Relaxed structures: YIn

In YIn, one Y atom in 16 was replaced by Zr, Hf or Ta. All runs used one cell of 32 atoms, in which the atoms and the lattice relaxed.

YIn (Pm-3m), relaxed in r2SCAN+D3(BJ)-ATM+SOC:
{"group": "Pm-3m", "cell": {"a": 3.736}, "sites": [["In", "1b", 0.5, 0.5, 0.5], ["Y", "1a", 0, 0, 0]]}

Zr substituting for Y in YIn (Pm-3m), 1 in 16, relaxed in r2SCAN:
{"group": "Fm-3m", "cell": {"a": 14.96}, "sites": [["In", "32f", 0.1232, 0.1232, 0.1232], ["In", "32f", 0.1245, 0.1245, 0.3755], ["Y", "4b", 0, 0, 0.5], ["Y", "8c", 0.25, 0.25, 0.25], ["Y", "24d", 0, 0.25, 0.25], ["Y", "24e", 0, 0, 0.248], ["Zr", "4a", 0, 0, 0]]}

Zr substituting for Y in YIn (Pm-3m), 1 in 16, relaxed in PBEsol:
{"group": "Fm-3m", "cell": {"a": 14.766}, "sites": [["In", "32f", 0.1232, 0.1232, 0.1232], ["In", "32f", 0.1246, 0.1246, 0.3754], ["Y", "4b", 0, 0, 0.5], ["Y", "8c", 0.25, 0.25, 0.25], ["Y", "24d", 0, 0.25, 0.25], ["Y", "24e", 0, 0, 0.2484], ["Zr", "4a", 0, 0, 0]]}

Zr substituting for Y in YIn (Pm-3m), 1 in 16, relaxed in r2SCAN+D3(BJ)-ATM+SOC:
{"group": "Fm-3m", "cell": {"a": 14.885}, "sites": [["In", "32f", 0.1233, 0.1233, 0.1233], ["In", "32f", 0.1245, 0.1245, 0.3755], ["Y", "4b", 0, 0, 0.5], ["Y", "8c", 0.25, 0.25, 0.25], ["Y", "24d", 0, 0.25, 0.25], ["Y", "24e", 0, 0, 0.2481], ["Zr", "4a", 0, 0, 0]]}

Hf substituting for Y in YIn (Pm-3m), 1 in 16, relaxed in r2SCAN:
{"group": "Fm-3m", "cell": {"a": 14.952}, "sites": [["Hf", "4a", 0, 0, 0], ["In", "32f", 0.1225, 0.1225, 0.1225], ["In", "32f", 0.1246, 0.1246, 0.3754], ["Y", "4b", 0, 0, 0.5], ["Y", "8c", 0.25, 0.25, 0.25], ["Y", "24d", 0, 0.25, 0.25], ["Y", "24e", 0, 0, 0.2481]]}

Hf substituting for Y in YIn (Pm-3m), 1 in 16, relaxed in PBEsol:
{"group": "Fm-3m", "cell": {"a": 14.761}, "sites": [["Hf", "4a", 0, 0, 0], ["In", "32f", 0.1227, 0.1227, 0.1227], ["In", "32f", 0.1246, 0.1246, 0.3754], ["Y", "4b", 0, 0, 0.5], ["Y", "8c", 0.25, 0.25, 0.25], ["Y", "24d", 0, 0.25, 0.25], ["Y", "24e", 0, 0, 0.2484]]}

Hf substituting for Y in YIn (Pm-3m), 1 in 16, relaxed in r2SCAN+D3(BJ)-ATM+SOC:
{"group": "Fm-3m", "cell": {"a": 14.878}, "sites": [["Hf", "4a", 0, 0, 0], ["In", "32f", 0.1225, 0.1225, 0.1225], ["In", "32f", 0.1246, 0.1246, 0.3754], ["Y", "4b", 0, 0, 0.5], ["Y", "8c", 0.25, 0.25, 0.25], ["Y", "24d", 0, 0.25, 0.25], ["Y", "24e", 0, 0, 0.2482]]}

Ta substituting for Y in YIn (Pm-3m), 1 in 16, relaxed in r2SCAN:
{"group": "Fm-3m", "cell": {"a": 14.914}, "sites": [["In", "32f", 0.1216, 0.1216, 0.1216], ["In", "32f", 0.1241, 0.1241, 0.3759], ["Ta", "4a", 0, 0, 0], ["Y", "4b", 0, 0, 0.5], ["Y", "8c", 0.25, 0.25, 0.25], ["Y", "24d", 0, 0.25, 0.25], ["Y", "24e", 0, 0, 0.2449]]}

Ta substituting for Y in YIn (Pm-3m), 1 in 16, relaxed in PBEsol:
{"group": "Fm-3m", "cell": {"a": 14.727}, "sites": [["In", "32f", 0.1215, 0.1215, 0.1215], ["In", "32f", 0.1243, 0.1243, 0.3757], ["Ta", "4a", 0, 0, 0], ["Y", "4b", 0, 0, 0.5], ["Y", "8c", 0.25, 0.25, 0.25], ["Y", "24d", 0, 0.25, 0.25], ["Y", "24e", 0, 0, 0.2463]]}

Ta substituting for Y in YIn (Pm-3m), 1 in 16, relaxed in r2SCAN+D3(BJ)-ATM+SOC:
{"group": "Fm-3m", "cell": {"a": 14.841}, "sites": [["In", "32f", 0.1216, 0.1216, 0.1216], ["In", "32f", 0.1242, 0.1242, 0.3758], ["Ta", "4a", 0, 0, 0], ["Y", "4b", 0, 0, 0.5], ["Y", "8c", 0.25, 0.25, 0.25], ["Y", "24d", 0, 0.25, 0.25], ["Y", "24e", 0, 0, 0.2453]]}
